Relaxed structures: Ge4SSe2Te

Sheets with different numbers of (001) layers were taken from layered Ge4SSe2Te, stacked as in the bulk. Indices refer to the conventional cell of the ordered crystal (Pm). Each sheet stands free in vacuum, and its atoms and in-plane lattice relaxed.

Ge4SSe2Te (Pm), relaxed in r2SCAN+rVV10:
{"group": "Pm", "cell": {"a": 9.134, "b": 3.843, "c": 11.97, "beta": 112.34}, "sites": [["Ge", "1a", 0.0022, 0, 0.1311], ["Ge", "1a", 0.1316, 0, 0.6255], ["Ge", "1a", 0.4852, 0, 0.1128], ["Ge", "1a", 0.626, 0, 0.6195], ["Ge", "1b", 0.3794, 0.5, 0.3712], ["Ge", "1b", 0.468, 0.5, 0.8703], ["Ge", "1b", 0.9011, 0.5, 0.3707], ["Ge", "1b", 0.9922, 0.5, 0.8707], ["S", "1b", 0.3144, 0.5, 0.6566], ["S", "1b", 0.8484, 0.5, 0.1591], ["Se", "1a", 0.1669, 0, 0.8501], ["Se", "1a", 0.1872, 0, 0.357], ["Se", "1b", 0.3171, 0.5, 0.1439], ["Se", "1b", 0.8237, 0.5, 0.6461], ["Te", "1a", 0.6731, 0, 0.8619], ["Te", "1a", 0.6835, 0, 0.3535]]}

Ge4SSe2Te (Pm), relaxed in rVV10:
{"group": "Pm", "cell": {"a": 9.063, "b": 3.978, "c": 12.238, "beta": 111.73}, "sites": [["Ge", "1a", 0.14, 0, 0.6262], ["Ge", "1a", 0.4832, 0, 0.1147], ["Ge", "1a", 0.6291, 0, 0.6227], ["Ge", "1a", 0.996, 0, 0.1336], ["Ge", "1b", 0.3741, 0.5, 0.369], ["Ge", "1b", 0.4707, 0.5, 0.8685], ["Ge", "1b", 0.8967, 0.5, 0.3685], ["Ge", "1b", 0.9948, 0.5, 0.8668], ["S", "1b", 0.3268, 0.5, 0.6545], ["S", "1b", 0.8345, 0.5, 0.1568], ["Se", "1a", 0.1781, 0, 0.8515], ["Se", "1a", 0.1792, 0, 0.3611], ["Se", "1b", 0.3058, 0.5, 0.141], ["Se", "1b", 0.83, 0.5, 0.6422], ["Te", "1a", 0.6751, 0, 0.3563], ["Te", "1a", 0.6859, 0, 0.8666]]}

Ge4SSe2Te (Pm), relaxed in r2SCAN+rVV10+SOC:
{"group": "Pm", "cell": {"a": 9.144, "b": 3.841, "c": 11.969, "beta": 112.39}, "sites": [["Ge", "1a", 0.0022, 0, 0.131], ["Ge", "1a", 0.1313, 0, 0.6253], ["Ge", "1a", 0.4849, 0, 0.1126], ["Ge", "1a", 0.6259, 0, 0.6193], ["Ge", "1b", 0.3795, 0.5, 0.3716], ["Ge", "1b", 0.4679, 0.5, 0.8705], ["Ge", "1b", 0.9015, 0.5, 0.3709], ["Ge", "1b", 0.9925, 0.5, 0.8709], ["S", "1b", 0.3141, 0.5, 0.6566], ["S", "1b", 0.8487, 0.5, 0.1591], ["Se", "1a", 0.1668, 0, 0.8501], ["Se", "1a", 0.1873, 0, 0.357], ["Se", "1b", 0.3172, 0.5, 0.1441], ["Se", "1b", 0.8236, 0.5, 0.6461], ["Te", "1a", 0.6728, 0, 0.8617], ["Te", "1a", 0.6838, 0, 0.3534]]}

A sheet of Ge4SSe2Te (Pm), 1 layer, relaxed in r2SCAN+rVV10:
8
Lattice="3.8529 0 0 0 9.0442 0 0 0 15.7937" pbc="T T F"
Ge 1.926 4.918 6.505
Te 0 6.861 6.467
Ge 1.926 0.535 6.743
Se 0 2.246 6.727
S 1.926 4.525 8.851
Ge 0 2.975 9.132
Se 1.926 0.03 9.196
Ge 0 7.346 9.17

A sheet of Ge4SSe2Te (Pm), 1 layer, relaxed in rVV10:
8
Lattice="4.028 0 0 0 8.7798 0 0 0 15.7937" pbc="T T F"
Te 0 6.698 6.357
Se 0 2.248 6.621
Ge 2.014 4.711 6.562
Ge 2.014 0.491 6.744
S 2.014 4.447 8.974
Ge 0 2.84 9.123
Ge 0 7.079 9.136
Se 2.014 0.063 9.275

A sheet of Ge4SSe2Te (Pm), 1 layer, relaxed in r2SCAN+rVV10+SOC:
8
Lattice="3.8511 0 0 0 9.0574 0 0 0 15.7937" pbc="T T F"
Ge 1.926 4.925 6.504
Te 0 6.869 6.467
Ge 1.926 0.538 6.743
Se 0 2.249 6.728
S 1.926 4.53 8.85
Ge 0 2.981 9.133
Se 1.926 0.029 9.195
Ge 0 7.359 9.172

A sheet of Ge4SSe2Te (Pm), 2 layers, relaxed in r2SCAN+rVV10:
16
Lattice="3.8388 0 0 0 9.1524 0 0 0 21.5671" pbc="T T F"
Ge 1.919 4.851 6.613
Te 0 6.784 6.586
Ge 1.919 0.505 6.657
Se 0 2.202 6.808
S 1.919 4.462 8.974
Se 1.919 9.107 9.103
Ge 0 2.913 9.267
Ge 0 7.399 9.266
Ge 1.919 1.978 12.13
Ge 1.919 6.391 12.184
Te 0 0.062 12.299
Se 0 4.686 12.292
S 1.919 2.483 14.464
Ge 0 4.025 14.739
Se 1.919 6.87 14.696
Ge 0 8.573 14.941

A sheet of Ge4SSe2Te (Pm), 2 layers, relaxed in rVV10:
16
Lattice="4.0133 0 0 0 8.8947 0 0 0 21.5671" pbc="T T F"
Te 0 6.721 6.354
Ge 2.007 0.522 6.578
Se 0 2.27 6.634
Ge 2.007 4.745 6.553
S 2.007 4.481 8.983
Se 2.007 0.043 9.092
Ge 0 7.184 9.125
Ge 0 2.884 9.176
Ge 2.007 1.906 12.238
Se 0 4.431 12.311
Ge 2.007 6.172 12.329
Te 0 8.837 12.265
S 2.007 2.26 14.648
Ge 0 3.844 14.832
Se 2.007 6.586 14.904
Ge 0 8.344 14.997

A sheet of Ge4SSe2Te (Pm), 2 layers, relaxed in r2SCAN+rVV10+SOC:
16
Lattice="3.8371 0 0 0 9.1644 0 0 0 21.5671" pbc="T T F"
Ge 1.919 4.856 6.613
Te 0 6.792 6.586
Ge 1.919 0.507 6.659
Se 0 2.205 6.814
S 1.919 4.469 8.974
Se 1.919 9.116 9.103
Ge 0 2.921 9.272
Ge 0 7.408 9.268
Ge 1.919 1.981 12.127
Ge 1.919 6.396 12.178
Te 0 0.065 12.301
Se 0 4.693 12.291
S 1.919 2.489 14.462
Ge 0 4.03 14.738
Se 1.919 6.878 14.69
Ge 0 8.581 14.942

A sheet of Ge4SSe2Te (Pm), 3 layers, relaxed in r2SCAN+rVV10:
24
Lattice="3.8404 0 0 0 9.1356 0 0 0 27.1609" pbc="T T F"
Te 0 6.829 6.649
Ge 1.92 0.556 6.728
Ge 1.92 4.895 6.683
Se 0 2.254 6.877
S 1.92 4.513 9.045
Se 1.92 0.009 9.175
Ge 0 2.963 9.338
Ge 0 7.436 9.333
Ge 1.92 2.021 12.194
Ge 1.92 6.389 12.192
Te 0 0.11 12.379
Se 0 4.696 12.358
S 1.92 2.51 14.542
Se 1.92 6.865 14.712
Ge 0 4.045 14.842
Ge 0 8.548 15.026
Ge 1.92 0.333 17.722
Te 0 2.256 17.827
Ge 1.92 5.07 17.846
Se 0 6.774 17.971
S 1.92 9.012 20.078
Se 1.92 4.556 20.337
Ge 0 7.477 20.399
Ge 0 2.843 20.496

A sheet of Ge4SSe2Te (Pm), 3 layers, relaxed in rVV10:
24
Lattice="4.0024 0 0 0 8.9466 0 0 0 27.1609" pbc="T T F"
Te 0 6.786 6.356
Ge 2.001 4.808 6.534
Ge 2.001 0.562 6.569
Se 0 2.308 6.625
S 2.001 4.532 8.963
Se 2.001 0.072 9.086
Ge 0 7.264 9.127
Ge 0 2.937 9.17
Ge 2.001 1.92 12.186
Ge 2.001 6.193 12.215
Se 0 4.462 12.263
Te 0 8.911 12.292
S 2.001 2.298 14.598
Ge 0 3.873 14.823
Se 2.001 6.604 14.813
Ge 0 8.342 15.025
Ge 2.001 0.324 17.897
Te 0 2.292 17.888
Ge 2.001 4.98 18.066
Se 0 6.721 18.082
S 2.001 8.939 20.322
Ge 0 2.767 20.644
Se 2.001 4.524 20.625
Ge 0 7.36 20.578

A sheet of Ge4SSe2Te (Pm), 3 layers, relaxed in r2SCAN+rVV10+SOC:
24
Lattice="3.8389 0 0 0 9.1461 0 0 0 27.1609" pbc="T T F"
Ge 1.919 0.558 6.729
Ge 1.919 4.899 6.683
Te 0 6.835 6.652
Se 0 2.256 6.88
S 1.919 4.517 9.046
Se 1.919 0.009 9.175
Ge 0 2.968 9.341
Ge 0 7.447 9.336
Ge 1.919 2.025 12.193
Ge 1.919 6.397 12.19
Te 0 0.114 12.381
Se 0 4.704 12.359
S 1.919 2.516 14.541
Se 1.919 6.875 14.71
Ge 0 4.051 14.842
Ge 0 8.556 15.029
Ge 1.919 0.332 17.719
Te 0 2.256 17.827
Ge 1.919 5.076 17.842
Se 0 6.78 17.97
S 1.919 9.02 20.075
Se 1.919 4.56 20.333
Ge 0 7.485 20.398
Ge 0 2.847 20.496
